Relaxed structures: InGaPAs

In InGaPAs, every Ga atom was replaced by B or Al. Each began in the structure of InGaPAs, and the atoms and the lattice relaxed within its symmetry.

InAlPAs (R3m), relaxed in PBEsol (VASP):
{"group": "R3m", "cell": {"a": 4.074, "c": 20.097}, "sites": [["Al", "3a", 0, 0, 0.1277], ["As", "3a", 0, 0, 0.006], ["In", "3a", 0, 0, 0.6216], ["P", "3a", 0, 0, 0.4947]]}

InAlPAs (R3m), held on the lattice of InGaPAs, relaxed in PBEsol (VASP):
{"group": "R3m", "cell": {"a": 4.069, "c": 20.129}, "sites": [["Al", "3a", 0, 0, 0.1276], ["As", "3a", 0, 0, 0.0061], ["In", "3a", 0, 0, 0.6215], ["P", "3a", 0, 0, 0.4948]]}
